CdHgSeTe (Pmc21)

The starting structure is that of CdTe (P6_3mc), with 1/2 of the Cd replaced by Hg and 1/2 of the Te replaced by Se in one ordered arrangement.

Our DFT code relaxed the cell in r2SCAN, with our DFT code's soft PAW datasets, plane waves to 500 eV, Gaussian smearing of 0.02 eV. A copy was also relaxed with PBEsol (our DFT code), the machine-learned potential PET-OMat-S and OFR2 (VASP).

Computing times, on virtual CPUs of a shared AMD EPYC server
Method | k-points | One run
r2SCAN (our DFT code) | 6×4×4 | 96 s on 1 CPU
r2SCAN (VASP) | 6×4×4 | not given
PBEsol (our DFT code) | 6×4×4 | 60 s on 1 CPU
r2SCAN+SOC (our DFT code) | 6×4×4 | 2.2 min on 2 CPUs
OFR2 (VASP) | 6×4×4 | not given
HSE06 (our DFT code) | 3×2×2 | 76 s on 1 CPU
PET-OMat-S | n/a | under 1 s on 1 CPU
One run is the wall time to compute the 8-atom cell from scratch, at fixed geometry with those k-points, plus any analysis of its bands, orbitals and charges, which differs between methods. Semilocal runs correct the energies, forces and stresses of HSE06 (our DFT code) for a coarse k-mesh, and a single run's time leaves them out.

OFR2 is an orbital-free form of r2SCAN, made for metals, which takes the density's Laplacian in place of the kinetic energy density.

Orthorhombic, Pmc21 (No. 26), with a = 4.504 Å, b = 7.762 Å, c = 7.369 Å
Se 2a (0, 0.663, 0.122)
Cd 2b (1/2, 0.182, 0.514)
Te 2b (1/2, 0.167, 0.128)
Hg 2a (0, 0.661, 0.486)

Cd has 2 Se at 2.67 and 2 Te at 2.84 Å; Hg has 2 Se at 2.69 to 2.70 and 2 Te at 2.82 Å.

Formation energy (eV/atom): r2SCAN gives −0.429, PBEsol gives −0.309, PET-OMat-S gives −0.348, OFR2 gives −0.365
Bulk modulus (GPa): PBEsol gives 46, PET-OMat-S gives 37
Shear modulus (GPa): PBEsol gives 14, PET-OMat-S gives 13

At 0 K, PBEsol finds no imaginary vibration at the zone centre.